Crystal record: La6C2SnSb (Fm-3m)

La6C2SnSb was modelled from La3CSb (Pm-3m) by replacing 50% of the Sb by Bi in an ordered pattern, then replacing Bi by Sn.

Our DFT code relaxed the cell in r2SCAN, with our DFT code's soft PAW datasets, plane waves to 500 eV, Gaussian smearing of 0.1 eV. A copy was also relaxed with the hybrid HSE06 (our DFT code), PBEsol (our DFT code) and the machine-learned potential MACE-MPA-0.

Computing times, on virtual CPUs of a shared AMD EPYC server
Method | k-points | One run
r2SCAN (our DFT code) | 6×6×6 | 50 s on 1 CPU
r2SCAN (VASP) | 6×6×6 | not given
PBEsol (our DFT code) | 6×6×6 | 24 s on 1 CPU
LAK (VASP) | 6×6×6 | not given
mBEEF (VASP) | 6×6×6 | not given
HSE06 (our DFT code) | 6×6×6 | 36 s on 8 CPUs
HSE03 (our DFT code) | 6×6×6 | 36 s on 8 CPUs
MACE-MPA-0 | n/a | under 1 s on 1 CPU
One run is the wall time to compute the 10-atom cell from scratch, at fixed geometry with those k-points, plus any analysis of its bands, orbitals and charges, which differs between methods.

The formation energy's elemental references include diamond-cubic C. HSE06 tends to make a metal's bands too wide and its moments too large, so a GGA is often nearer to measurement. The density of states is a broadened average over interpolated bands, and can be 20% or more from the value at the Fermi level itself.

Cubic, Fm-3m (No. 225), with a = 10.409 Å
C 8c (1/4, 1/4, 1/4)
Sn 4a (0, 0, 0)
Sb 4b (0, 0, 1/2)
La 24d (0, 1/4, 1/4)

Property | r2SCAN | HSE06 | PBEsol | MACE-MPA-0
Formation energy (eV/atom) | −0.693 | −0.636 | −0.540 | −0.574
Volume per atom (Å³) | 28.19 | 28.06 | 27.00 | 27.34
Bulk modulus (GPa) | 66 | 68 | 68 | 58
Density of states at E_F (states/eV per atom) | 0.61 | 0.51 | 0.64 | n/a
Shear modulus (GPa) | 43 | 46 | 42 | 27
Debye temperature from elasticity (K) | 279 | 289 | 275 | 222
Highest phonon at Γ (cm⁻¹) | n/a | 369 | 364 | 299

It has no band gap in r2SCAN, and the states at the Fermi level are mainly La d. It has none in HSE06 or HSE03 either. r2SCAN in the program GPAW has no result, as it didn't converge within the allowed steps.

At 0 K, PBEsol finds no imaginary vibration at the zone centre, though MACE-MPA-0 finds it unstable, with imaginary vibration at the zone centre (down to 60i cm⁻¹).